Relaxed structures: YAlGe

One point defect at a time was put into YAlGe: Al vacancy; Ge-on-Al antisite; Y vacancy. The perfect cell has 30 atoms. Its lattice was held, and the atoms relaxed.

A neutral Al vacancy in YAlGe (I4/mmm), 30-atom cell, relaxed in r2SCAN:
{"group": "C2/m", "cell": {"a": 13.011, "b": 14.376, "c": 9.2, "beta": 135.0}, "sites": [["Al", "2a", 0, 0, 0], ["Al", "4i", 0.0939, 0, 0.3919], ["Al", "4i", 0.1009, 0.5, 0.3929], ["Al", "4i", 0.1939, 0.5, 0.8004], ["Al", "4i", 0.2077, 0, 0.802], ["Ge", "4h", 0, 0.3682, 0.5], ["Ge", "8j", 0.1027, 0.133, 0.9027], ["Ge", "8j", 0.2011, 0.369, 0.3008], ["Y", "4h", 0, 0.1625, 0.5], ["Y", "8j", 0.0974, 0.3374, 0.9008], ["Y", "8j", 0.2001, 0.1613, 0.3009]]}

A neutral Al vacancy in YAlGe (I4/mmm), 30-atom cell, relaxed in PBEsol:
{"group": "C2/m", "cell": {"a": 12.911, "b": 14.269, "c": 9.129, "beta": 135.0}, "sites": [["Al", "2a", 0, 0, 0], ["Al", "4i", 0.0944, 0, 0.3934], ["Al", "4i", 0.0997, 0.5, 0.3902], ["Al", "4i", 0.1944, 0.5, 0.7995], ["Al", "4i", 0.2094, 0, 0.8043], ["Ge", "4h", 0, 0.3673, 0.5], ["Ge", "8j", 0.1025, 0.1335, 0.9023], ["Ge", "8j", 0.1999, 0.3682, 0.299], ["Y", "4h", 0, 0.1625, 0.5], ["Y", "8j", 0.0978, 0.3367, 0.9003], ["Y", "8j", 0.2002, 0.1616, 0.3013]]}

A neutral Al vacancy in YAlGe (I4/mmm), 30-atom cell, relaxed in r2SCAN+rVV10:
{"group": "C2/m", "cell": {"a": 12.974, "b": 14.337, "c": 9.174, "beta": 135.0}, "sites": [["Al", "2a", 0, 0, 0], ["Al", "4i", 0.094, 0, 0.3923], ["Al", "4i", 0.1006, 0.5, 0.3923], ["Al", "4i", 0.1941, 0.5, 0.8003], ["Al", "4i", 0.2081, 0, 0.8024], ["Ge", "4h", 0, 0.3682, 0.5], ["Ge", "8j", 0.1027, 0.1329, 0.9026], ["Ge", "8j", 0.2008, 0.369, 0.3005], ["Y", "4h", 0, 0.1627, 0.5], ["Y", "8j", 0.0974, 0.3371, 0.9008], ["Y", "8j", 0.2002, 0.1616, 0.301]]}

A neutral Ge-on-Al antisite in YAlGe (I4/mmm), 30-atom cell, relaxed in r2SCAN:
{"group": "C2/m", "cell": {"a": 13.011, "b": 14.376, "c": 9.2, "beta": 135.0}, "sites": [["Al", "2a", 0, 0, 0], ["Al", "4i", 0.0973, 0, 0.3954], ["Al", "4i", 0.1027, 0.5, 0.4071], ["Al", "4i", 0.1967, 0, 0.7951], ["Al", "4i", 0.1983, 0.5, 0.8003], ["Ge", "2b", 0, 0.5, 0], ["Ge", "4h", 0, 0.3669, 0.5], ["Ge", "8j", 0.101, 0.1345, 0.9014], ["Ge", "8j", 0.2086, 0.366, 0.3132], ["Y", "4h", 0, 0.1628, 0.5], ["Y", "8j", 0.0975, 0.3431, 0.9023], ["Y", "8j", 0.199, 0.162, 0.2971]]}

A neutral Ge-on-Al antisite in YAlGe (I4/mmm), 30-atom cell, relaxed in PBEsol:
{"group": "C2/m", "cell": {"a": 12.911, "b": 14.269, "c": 9.129, "beta": 135.0}, "sites": [["Al", "2a", 0, 0, 0], ["Al", "4i", 0.0977, 0, 0.3958], ["Al", "4i", 0.1025, 0.5, 0.406], ["Al", "4i", 0.1973, 0, 0.7953], ["Al", "4i", 0.1986, 0.5, 0.8005], ["Ge", "2b", 0, 0.5, 0], ["Ge", "4h", 0, 0.3661, 0.5], ["Ge", "8j", 0.1008, 0.1353, 0.9009], ["Ge", "8j", 0.2076, 0.3653, 0.312], ["Y", "4h", 0, 0.1631, 0.5], ["Y", "8j", 0.0978, 0.3422, 0.9024], ["Y", "8j", 0.1991, 0.1623, 0.2971]]}

A neutral Ge-on-Al antisite in YAlGe (I4/mmm), 30-atom cell, relaxed in r2SCAN+rVV10:
{"group": "C2/m", "cell": {"a": 12.974, "b": 14.337, "c": 9.174, "beta": 135.0}, "sites": [["Al", "2a", 0, 0, 0], ["Al", "4i", 0.0974, 0, 0.3956], ["Al", "4i", 0.1027, 0.5, 0.4068], ["Al", "4i", 0.1968, 0, 0.7952], ["Al", "4i", 0.1984, 0.5, 0.8003], ["Ge", "2b", 0, 0.5, 0], ["Ge", "4h", 0, 0.3669, 0.5], ["Ge", "8j", 0.101, 0.1345, 0.9013], ["Ge", "8j", 0.2084, 0.366, 0.313], ["Y", "4h", 0, 0.1631, 0.5], ["Y", "8j", 0.0975, 0.3427, 0.9023], ["Y", "8j", 0.199, 0.1622, 0.2971]]}

A neutral Y vacancy in YAlGe (I4/mmm), 30-atom cell, relaxed in r2SCAN:
{"group": "I4", "cell": {"a": 9.2, "c": 14.376}, "sites": [["Al", "4b", 0, 0.5, 0.4002], ["Al", "8c", 0.0957, 0.8069, 0.3946], ["Al", "8c", 0.0995, 0.8, 0.8999], ["Ge", "2a", 0, 0, 0.0343], ["Ge", "2a", 0, 0, 0.7669], ["Ge", "8c", 0.0984, 0.2902, 0.2695], ["Ge", "8c", 0.1003, 0.3006, 0.5343], ["Y", "2a", 0, 0, 0.5619], ["Y", "8c", 0.0976, 0.301, 0.7391], ["Y", "8c", 0.1009, 0.2999, 0.0622]]}

A neutral Y vacancy in YAlGe (I4/mmm), 30-atom cell, relaxed in PBEsol:
{"group": "I4", "cell": {"a": 9.129, "c": 14.269}, "sites": [["Al", "4b", 0, 0.5, 0.3996], ["Al", "8c", 0.0959, 0.8062, 0.3953], ["Al", "8c", 0.1, 0.8001, 0.9], ["Ge", "2a", 0, 0, 0.0384], ["Ge", "2a", 0, 0, 0.7664], ["Ge", "8c", 0.0979, 0.2885, 0.268], ["Ge", "8c", 0.1002, 0.3, 0.5347], ["Y", "2a", 0, 0, 0.5626], ["Y", "8c", 0.0973, 0.3012, 0.7387], ["Y", "8c", 0.1006, 0.3004, 0.0621]]}

A neutral Y vacancy in YAlGe (I4/mmm), 30-atom cell, relaxed in r2SCAN+rVV10:
{"group": "I4", "cell": {"a": 9.174, "c": 14.337}, "sites": [["Al", "4b", 0, 0.5, 0.4001], ["Al", "8c", 0.0957, 0.8068, 0.3946], ["Al", "8c", 0.0997, 0.8, 0.9], ["Ge", "2a", 0, 0, 0.0351], ["Ge", "2a", 0, 0, 0.767], ["Ge", "8c", 0.0982, 0.2898, 0.2693], ["Ge", "8c", 0.1002, 0.3004, 0.5342], ["Y", "2a", 0, 0, 0.5622], ["Y", "8c", 0.0974, 0.301, 0.7388], ["Y", "8c", 0.1008, 0.2999, 0.0624]]}
